Crystal record: CuLaC2O6 (R-3)

CuLaC2O6 was built from CuBiC2O6 (R-3; itself made from FeCO3 by substitution) by replacing Bi by La.

How was it computed?
The geometry is from PBEsol (VASP, 520 eV cutoff) under symmetry constraints. Single-point runs followed with G0W0@PBE (VASP) and local-orbital PBE+U+D3 (SIESTA; U = 4.5 eV on Cu 3d).

Computing times, on virtual CPUs of a shared server
Method | k-points | One run
PBEsol (VASP) | 7×7×7 | not given
PBE+U+D3 (SIESTA) | 7×7×7 | 3.1 min on 4 CPUs
r2SCAN (VASP) | 7×7×7 | not given
G0W0@PBE (VASP) | 3×3×3 | not given
One run is the wall time to compute the 10-atom cell from scratch, at fixed geometry with those k-points, plus any analysis of its bands, orbitals and charges, which differs between methods.

A machine-learned potential finds that this structure, once disturbed, distorts and gains at least 30 meV per atom. The G0W0@PBE gap is rough, as its k-mesh is coarse. The formation energy's elemental references include diamond-cubic C.

Where are the atoms?
The crystal is trigonal (R-3). Its primitive cell in extended XYZ format, in Å:
10
Lattice="2.4808 1.4323 5.4943 -2.4808 1.4323 5.4943 0 -2.8646 5.4943" pbc="T T T"
C 0 0 12.302
C 0 0 4.181
O 0.505 1.196 12.32
O -1.288 -0.161 12.32
O -0.783 1.035 4.163
O 0.783 -1.035 12.32
O -0.505 -1.196 4.163
O 1.288 0.161 4.163
Cu 0 0 0
La 0 0 8.241

La has 6 O at 2.44 Å; Cu has 6 O at 2.19 Å; C has 3 O at 1.30 Å.

What does the calculation predict?
Band gap (eV): PBEsol gives 1.15, G0W0@PBE gives 2.93, PBE+U+D3 gives 1.84
Formation energy (eV/atom): PBEsol gives −1.805
Volume per atom (Å³): PBEsol gives 11.71
Harmonic-mean electron mass (m_e): PBEsol gives 1.758

In PBEsol the gap is direct; the valence edge is mainly Cu d.

What is known of its stability?
At 0 K, the machine-learned potential SevenNet-0 finds it unstable against strain.